Relaxed structures: AgIn5

In AgIn5, one In atom in 20 (9-fold site) was replaced by Cd, Sn or Pb. All runs used one cell of 24 atoms, in which the atoms and the lattice relaxed.

Cd substituting for In (9-fold site) in AgIn5 (I4/mcm), 1 in 20, relaxed in r2SCAN:
24
Lattice="-7.2397 0.0151 -0.0299 0.0151 -7.2397 -0.0299 0.0495 0.0495 11.359" pbc="T T T"
In -3.663 -3.611 -0.014
In -7.239 -0.036 -0.014
In -4.687 -6.145 1.542
In -1.004 -4.631 1.534
Cd -6.085 -2.458 1.562
In -2.532 -1.075 1.572
Ag -7.21 -7.189 2.779
Ag -3.577 -3.598 2.809
In -2.504 -6.132 4.031
In -6.112 -4.636 4.018
In -1.023 -2.5 4.048
In -4.7 -1.072 4.075
In -7.193 -7.172 5.617
In -3.56 -3.58 5.647
In -2.502 -6.13 7.204
In -6.12 -4.649 7.217
In -1.037 -2.508 7.247
In -4.696 -1.068 7.246
Ag -3.591 -3.582 8.496
Ag 0.03 0.021 8.526
In -4.66 -6.119 9.729
In -1.073 -4.701 9.764
In -6.144 -2.517 9.808
In -2.507 -1.047 9.759

Cd substituting for In (9-fold site) in AgIn5 (I4/mcm), 1 in 20, relaxed in PBEsol:
24
Lattice="-7.1525 0.0097 -0.0231 0.0097 -7.1525 -0.0231 0.0384 0.0384 11.3149" pbc="T T T"
In -3.625 -3.562 -0.004
In -7.143 -0.044 -0.004
In -4.635 -6.065 1.542
In -0.986 -4.567 1.516
Cd -6.01 -2.428 1.574
In -2.494 -1.064 1.565
Ag -7.127 -7.104 2.78
Ag -3.533 -3.556 2.803
In -2.472 -6.054 4.021
In -6.041 -4.593 4.017
In -1.021 -2.469 4.04
In -4.647 -1.066 4.06
In -7.116 -7.101 5.61
In -3.529 -3.545 5.633
In -2.485 -6.067 7.182
In -6.056 -4.613 7.197
In -1.042 -2.484 7.22
In -4.654 -1.072 7.225
Ag -3.566 -3.55 8.473
Ag 0.021 0.005 8.496
In -4.622 -6.054 9.706
In -1.088 -4.669 9.723
In -2.483 -1.05 9.729
In -6.091 -2.51 9.785

Cd substituting for In (9-fold site) in AgIn5 (I4/mcm), 1 in 20, relaxed in HSE06:
24
Lattice="-7.2682 0.0103 -0.0299 0.0103 -7.2682 -0.0299 0.0494 0.0494 11.433" pbc="T T T"
In -3.677 -3.626 -0.015
In -7.265 -0.038 -0.015
In -4.709 -6.165 1.548
In -1.008 -4.648 1.532
Cd -6.106 -2.467 1.576
In -2.536 -1.08 1.578
Ag -7.24 -7.222 2.798
Ag -3.593 -3.611 2.828
In -2.512 -6.151 4.062
In -6.14 -4.663 4.052
In -1.034 -2.511 4.082
In -4.712 -1.073 4.105
In -7.227 -7.211 5.654
In -3.582 -3.598 5.684
In -2.518 -6.157 7.249
In -6.148 -4.678 7.259
In -1.049 -2.519 7.289
In -4.717 -1.078 7.289
Ag -3.614 -3.599 8.552
Ag 0.029 0.015 8.582
In -4.685 -6.146 9.799
In -1.087 -4.726 9.821
In -2.517 -1.056 9.829
In -6.174 -2.535 9.877

Sn substituting for In (9-fold site) in AgIn5 (I4/mcm), 1 in 20, relaxed in r2SCAN:
24
Lattice="-7.1792 -0.0099 0.0073 -0.0099 -7.1792 0.0073 -0.0121 -0.0121 11.6557" pbc="T T T"
In -4.667 -6.087 1.629
In -1.068 -4.652 1.582
In -2.493 -1.072 1.622
Sn -6.086 -2.502 1.666
Ag -7.178 -7.148 2.945
Ag -3.553 -3.583 2.938
In -2.481 -6.066 4.198
In -6.101 -4.676 4.228
In -1.081 -2.507 4.221
In -4.636 -1.052 4.214
In -3.631 -3.586 5.85
In -7.17 -0.047 5.85
In -2.545 -6.13 7.431
In -6.134 -4.716 7.463
In -1.121 -2.54 7.456
In -4.685 -1.101 7.493
Ag -3.633 -3.635 8.75
Ag -0.04 -0.038 8.742
In -4.7 -6.13 10.039
In -1.12 -4.705 10.007
In -6.143 -2.558 10.022
In -2.535 -1.106 10.031
In -3.606 -3.602 11.661
In -7.187 -0.021 11.661

Sn substituting for In (9-fold site) in AgIn5 (I4/mcm), 1 in 20, relaxed in PBEsol:
24
Lattice="-7.0541 0.0029 0.0043 0.0029 -7.0541 0.0043 -0.0069 -0.0069 11.7342" pbc="T T T"
In -4.59 -5.978 1.634
In -1.05 -4.579 1.607
In -2.452 -1.064 1.63
Sn -5.961 -2.433 1.662
Ag -7.045 -7.021 2.957
Ag -3.495 -3.519 2.953
In -2.435 -5.964 4.232
In -5.977 -4.583 4.255
In -1.057 -2.452 4.25
In -4.572 -1.043 4.259
In -3.539 -3.519 5.881
In -7.047 -0.01 5.881
In -2.483 -6.012 7.479
In -6.001 -4.61 7.506
In -1.084 -2.476 7.502
In -4.613 -1.084 7.527
Ag -3.547 -3.56 8.799
Ag -0.034 -0.021 8.795
In -4.61 -6.01 10.104
In -1.081 -4.609 10.08
In -6.003 -2.474 10.095
In -2.484 -1.085 10.1
In -0.016 -7.056 11.729
In -3.527 -3.545 11.729

Sn substituting for In (9-fold site) in AgIn5 (I4/mcm), 1 in 20, relaxed in HSE06:
24
Lattice="-7.1769 -0.0057 0.0073 -0.0057 -7.1769 0.0073 -0.0119 -0.0119 11.8173" pbc="T T T"
In -4.673 -6.085 1.646
In -1.059 -4.645 1.604
In -2.494 -1.082 1.639
Sn -6.07 -2.484 1.685
Ag -7.177 -7.144 2.983
Ag -3.553 -3.586 2.976
In -2.483 -6.068 4.262
In -6.09 -4.669 4.29
In -1.077 -2.498 4.283
In -4.648 -1.063 4.279
In -3.616 -3.581 5.929
In -7.166 -0.031 5.929
In -2.54 -6.125 7.527
In -6.121 -4.707 7.562
In -1.115 -2.529 7.555
In -4.692 -1.106 7.589
Ag -3.624 -3.633 8.869
Ag -0.042 -0.032 8.862
In -4.701 -6.126 10.185
In -1.114 -4.7 10.156
In -6.127 -2.541 10.171
In -2.535 -1.11 10.177
In -3.607 -3.609 11.821
In -0.017 -0.016 11.814

Pb substituting for In (9-fold site) in AgIn5 (I4/mcm), 1 in 20, relaxed in r2SCAN:
24
Lattice="-7.2091 0.0244 0.0051 0.0244 -7.2091 0.0051 -0.0082 -0.0082 11.6418" pbc="T T T"
Pb -6.148 -2.531 1.55
In -4.694 -6.136 1.636
In -2.544 -1.102 1.631
In -1.154 -4.771 1.67
Ag -0.038 -7.194 2.962
Ag -3.577 -3.654 2.962
In -6.126 -4.675 4.224
In -1.083 -2.534 4.219
In -4.723 -1.107 4.175
In -2.543 -6.16 4.268
In -3.599 -3.582 5.843
In -7.198 0.018 5.843
In -6.104 -4.659 7.449
In -1.066 -2.512 7.444
In -4.645 -1.029 7.413
In -2.467 -6.084 7.473
Ag 0.018 -7.178 8.727
Ag -3.561 -3.599 8.727
In -6.054 -2.437 9.92
In -4.663 -6.12 10.016
In -1.014 -4.631 10.041
In -2.528 -1.071 10.011
In -0.024 -7.169 11.632
In -3.552 -3.641 11.632

Pb substituting for In (9-fold site) in AgIn5 (I4/mcm), 1 in 20, relaxed in PBEsol:
24
Lattice="-7.071 0.0176 0.0096 0.0176 -7.071 0.0096 -0.0154 -0.0154 11.752" pbc="T T T"
Pb -6.032 -2.487 1.566
In -2.488 -1.097 1.645
In -4.624 -6.015 1.655
In -1.151 -4.695 1.702
Ag -0.039 -7.069 2.999
Ag -3.524 -3.583 2.999
In -4.652 -1.108 4.229
In -2.509 -6.053 4.322
In -6.006 -4.597 4.275
In -1.071 -2.48 4.265
In -7.051 -7.052 5.908
In -3.525 -3.524 5.899
In -2.43 -5.974 7.547
In -5.982 -4.581 7.522
In -1.054 -2.456 7.513
In -4.575 -1.031 7.477
Ag -7.062 -7.029 8.816
Ag -3.503 -3.535 8.807
In -5.928 -2.384 10.04
In -4.593 -6.006 10.122
In -0.998 -4.543 10.129
In -2.479 -1.067 10.112
In -0.043 -7.031 11.738
In -3.487 -3.587 11.738

Pb substituting for In (9-fold site) in AgIn5 (I4/mcm), 1 in 20, relaxed in HSE06:
24
Lattice="-7.1955 0.0125 0.0048 0.0125 -7.1955 0.0048 -0.0077 -0.0077 11.8412" pbc="T T T"
Pb -6.133 -2.529 1.583
In -2.535 -1.115 1.65
In -4.706 -6.127 1.655
In -1.157 -4.761 1.693
Ag -0.046 -7.183 3.012
Ag -3.579 -3.65 3.012
In -2.553 -6.157 4.342
In -6.113 -4.677 4.303
In -1.085 -2.522 4.298
In -4.727 -1.123 4.255
In -7.174 -7.18 5.944
In -3.588 -3.583 5.939
In -4.646 -1.042 7.534
In -2.474 -6.078 7.592
In -6.09 -4.661 7.57
In -1.07 -2.499 7.565
Ag 0.006 -7.165 8.872
Ag -3.561 -3.598 8.872
In -6.038 -2.434 10.113
In -4.671 -6.114 10.195
In -1.016 -4.62 10.215
In -2.522 -1.079 10.19
In -0.04 -7.159 11.826
In -3.555 -3.644 11.826
